Trigonal Mg4CoPd2Ag from first principles

This crystal was modelled from Mg4RhPd2Ag (R-3m) by replacing Rh by Co.

Method
The geometry is from r2SCAN (VASP, 450 eV cutoff) under symmetry constraints. Values from PBEsol (VASP), the machine-learned potential PET-OMat-S and WC (GPAW) follow a separate relaxation.

Computing times, on virtual CPUs of a shared Intel Xeon server
Method | k-points | One run
r2SCAN (VASP) | 9×9×9 | not given
PBEsol (VASP) | 9×9×9 | not given
WC (GPAW) | 9×9×9 | 10 min on 8 CPUs
PET-OMat-S | n/a | under 1 s on 1 CPU
One run is the wall time to compute the 8-atom cell from scratch, at fixed geometry with those k-points, plus any analysis of its bands, orbitals and charges, which differs between methods.

r2SCAN tends to overstate a metal's moments. Optical values are for the mean permittivity over polarisations, from direct transitions, broadened by 0.1 eV or more, and lack excitons, local fields and phonons. They have a k-mesh of their own (14×14×14), which can leave them a few per cent off. Free electrons have Gaussian fillings of 0.2 eV here, and an assumed damping of 0.1 eV. In tests on known metals, the reflectance of orange or red light was typically 5 points off, but up to 30 in coloured ones such as copper and gold. In tests on known crystals, the index and extinction at 193 nm were typically 0.1 off, and at times 0.6. The density of states is a broadened average over interpolated bands, and can be 20% or more from the value at the Fermi level itself. Bulk Mg4CoPd2Ag was computed with parallel spins. At its relaxed geometry under PBEsol, one antiparallel start ends about 20 meV per magnetic atom lower, so the moment, gap and stability given are not the ground state's. That test may not hold for r2SCAN, which finds much larger moments.

Structure
The crystal is trigonal, R-3m (No. 166, hexagonal axes), with a = 4.494 Å, c = 22.040 Å. Its sites are Mg 6c (0, 0, 0.1219), 6c (0, 0, 0.3722); Co 3a (0, 0, 0); Pd 6c (0, 0, 0.2492); Ag 3b (0, 0, 1/2).

Stability
At 0 K, PET-OMat-S finds no imaginary vibration in a supercell of 64 atoms.

Properties
Property | r2SCAN | PBEsol | PET-OMat-S | WC
Formation energy (eV/atom) | −0.366 | −0.321 | −0.350 | n/a
Spin moment per atom (μB) | 0.20 | 0.09 | n/a | 0.10
Volume per atom (Å³) | 16.06 | 15.54 | 16.23 | 15.65
Reflectance at 589 nm (%) | 74.1 | 70.5 | n/a | n/a
Refractive index at 589 nm | 1.20 | 1.61 | n/a | n/a
Extinction coefficient at 193 nm | 1.40 | 1.34 | n/a | n/a
Bulk modulus (GPa) | n/a | n/a | 79 | n/a
Density of states at E_F (states/eV per atom) | 0.33 | 0.50 | n/a | 0.50

It has no band gap in r2SCAN.